Relaxed structures: ZrAuAl2

In ZrAuAl2, every Au atom was replaced by Zn or Ag. Each began in the structure of ZrAuAl2, and the atoms and the lattice relaxed within its symmetry.

ZrAuAl2 (P4/mmm), relaxed in MS-PBEl (VASP):
{"group": "P4/mmm", "cell": {"a": 4.174, "c": 3.985}, "sites": [["Al", "2e", 0, 0.5, 0.5], ["Au", "1c", 0.5, 0.5, 0], ["Zr", "1a", 0, 0, 0]]}

ZrZnAl2 (P4/mmm), relaxed in MS-PBEl (VASP):
{"group": "P4/mmm", "cell": {"a": 4.086, "c": 4.038}, "sites": [["Al", "2e", 0, 0.5, 0.5], ["Zn", "1c", 0.5, 0.5, 0], ["Zr", "1a", 0, 0, 0]]}

ZrAgAl2 (P4/mmm), relaxed in MS-PBEl (VASP):
{"group": "P4/mmm", "cell": {"a": 4.215, "c": 3.978}, "sites": [["Ag", "1c", 0.5, 0.5, 0], ["Al", "2e", 0, 0.5, 0.5], ["Zr", "1a", 0, 0, 0]]}

ZrAgAl2 (P4/mmm), relaxed in HSE06 (our DFT code):
{"group": "P4/mmm", "cell": {"a": 4.218, "c": 3.98}, "sites": [["Ag", "1c", 0.5, 0.5, 0], ["Al", "2e", 0, 0.5, 0.5], ["Zr", "1a", 0, 0, 0]]}

ZrZnAl2 (P4/mmm), held on the lattice of ZrAuAl2, relaxed in r2SCAN (our DFT code):
{"group": "P4/mmm", "cell": {"a": 4.176, "c": 3.985}, "sites": [["Al", "2e", 0, 0.5, 0.5], ["Zn", "1c", 0.5, 0.5, 0], ["Zr", "1a", 0, 0, 0]]}

ZrZnAl2 (P4/mmm), held on the lattice of ZrAuAl2, relaxed in PBEsol (our DFT code):
{"group": "P4/mmm", "cell": {"a": 4.158, "c": 3.958}, "sites": [["Al", "2e", 0, 0.5, 0.5], ["Zn", "1c", 0.5, 0.5, 0], ["Zr", "1a", 0, 0, 0]]}

ZrZnAl2 (P4/mmm), held on the lattice of ZrAuAl2, relaxed in MS-PBEl (VASP):
{"group": "P4/mmm", "cell": {"a": 4.174, "c": 3.985}, "sites": [["Al", "2e", 0, 0.5, 0.5], ["Zn", "1c", 0.5, 0.5, 0], ["Zr", "1a", 0, 0, 0]]}

ZrZnAl2 (P4/mmm), held on the lattice of ZrAuAl2, relaxed in HSE06 (our DFT code):
{"group": "P4/mmm", "cell": {"a": 4.192, "c": 3.962}, "sites": [["Al", "2e", 0, 0.5, 0.5], ["Zn", "1c", 0.5, 0.5, 0], ["Zr", "1a", 0, 0, 0]]}

ZrZnAl2 (P4/mmm), held on the lattice of ZrAuAl2, relaxed in optB88-vdW (SIESTA):
{"group": "P4/mmm", "cell": {"a": 4.225, "c": 3.994}, "sites": [["Al", "2e", 0, 0.5, 0.5], ["Zn", "1c", 0.5, 0.5, 0], ["Zr", "1a", 0, 0, 0]]}
